Computed properties of TiAuAl (P-62m)

This crystal was built from TiIrAl (P-62m) by replacing Ir by Au.

Method
PBEsol: plane-wave DFT (our DFT code), gave the structure
HSE06: hybrid DFT (our DFT code), relaxed for itself
MACE-MPA-0: machine-learned potential, relaxed for itself
r2SCAN: meta-GGA DFT (our DFT code), relaxed for itself

Computing times, on virtual CPUs of a shared AMD EPYC server
Method | k-points | One run
PBEsol (our DFT code) | 5×5×11 | 34 s on 1 CPU
r2SCAN (our DFT code) | 5×5×11 | 68 s on 1 CPU
MS-PBEl (VASP) | 5×5×11 | not given
HSE06 (our DFT code) | 5×5×10 | 2.3 min on 6 CPUs
MACE-MPA-0 | n/a | under 1 s on 1 CPU
PBEsol+DMFT (w2dynamics) | 12×6×6 | not given
One run is the wall time to compute the 9-atom cell from scratch, at fixed geometry with those k-points, plus any analysis of its bands, orbitals and charges, which differs between methods. DMFT's k-points and times are for primitive cells, which can have fewer atoms, and one run covers its bands and all the iterations of its loop.

A machine-learned potential finds that this structure, once disturbed, distorts and gains at least 14 meV per atom. HSE06 tends to make a metal's bands too wide and its moments too large, so a GGA is often nearer to measurement. The density of states is a broadened average over interpolated bands, and can be 20% or more from the value at the Fermi level itself.

Structure
data_TiAuAl
_symmetry_space_group_name_H-M 'P-62m'
_symmetry_Int_Tables_number 189
_cell_length_a 7.321
_cell_length_b 7.321
_cell_length_c 3.158
_cell_angle_alpha 90
_cell_angle_beta 90
_cell_angle_gamma 120
loop_
_atom_site_label
_atom_site_fract_x
_atom_site_fract_y
_atom_site_fract_z
Al1 0 0.285 0.5
Ti1 0 0.6224 0
Au1 0 0 0
Au2 0.3333 0.6667 0.5

Properties
Property | PBEsol | HSE06 | MACE-MPA-0 | r2SCAN
Formation energy (eV/atom) | −0.484 | −0.466 | −0.480 | −0.487
Volume per atom (Å³) | 16.29 | 16.45 | 16.74 | 16.53
Bulk modulus (GPa) | 142 | n/a | 138 | n/a
Density of states at E_F (states/eV per atom) | 0.97 | 0.40 | n/a | 0.85
Shear modulus (GPa) | 52 | n/a | 50 | n/a
Debye temperature from elasticity (K) | 312 | n/a | 309 | n/a
Highest phonon at Γ (cm⁻¹) | 317 | n/a | 288 | n/a

It has no band gap in PBEsol, and the states at the Fermi level are mainly Ti d. It has none in HSE06 either. Dynamical mean-field theory (PBEsol+DMFT in w2dynamics; U = 3.7 eV and J = 0.57 eV on Ti d) describes the paramagnet at 600 K. Such results depend on U and J. The paramagnet is a Fermi liquid. It has a mass enhancement of 1.3 and no large unscreened d moment.

Experiment
A sample of this composition has been made, with a cell that fits P63/mmc (quoted by Heletta et al., 2019).

Stability
At 0 K, PBEsol finds no imaginary vibration at the zone centre.